Crystal record: Mg2HfAu2Ga2 (R-3m)

This crystal was modelled from Mg2ScAu2Ga2 (R-3m) by replacing Sc by Hf.

The geometry is from r2SCAN (VASP, 500 eV cutoff) under symmetry constraints. Values from the machine-learned potential PET-OMat-S follow a separate relaxation.

Computing times, on virtual CPUs of a shared Intel Xeon server
Method | k-points | One run
r2SCAN (VASP) | 9×9×9 | not given
r2SCAN (GPAW) | 9×9×9 | 11 min on 8 CPUs
MS2 (VASP) | 9×9×9 | not given
HSE06 (VASP) | 8×8×8 | not given
PET-OMat-S | n/a | under 1 s on 1 CPU
One run is the wall time to compute the 7-atom cell from scratch, at fixed geometry with those k-points, plus any analysis of its bands, orbitals and charges, which differs between methods. HSE06 (VASP) takes its exact exchange from every second k-point along each axis.

The density of states is a broadened average over interpolated bands, and can be 20% or more from the value at the Fermi level itself.

The crystal is trigonal (R-3m). Its primitive cell in POSCAR format:
Mg2HfAu2Ga2
1.0
-2.1823 3.7799 0
2.1823 3.7799 0
-2.1823 -1.26 -7.8516
Mg Hf Ga Au
2 1 2 2
Direct
0.1323 0.7354 0.6031
0.8677 0.2646 0.3969
0 0 0
0.3911 0.2178 0.8266
0.6089 0.7822 0.1734
0.2526 0.4948 0.2422
0.7474 0.5052 0.7578

At 0 K, PET-OMat-S finds no imaginary vibration in a supercell of 28 atoms.

Property | r2SCAN | PET-OMat-S
Formation energy (eV/atom) | −0.462 | −0.426
Volume per atom (Å³) | 18.50 | 18.99
Bulk modulus (GPa) | n/a | 86
Density of states at E_F (states/eV per atom) | 0.35 | n/a

It has no band gap in r2SCAN. It has none in HSE06 either.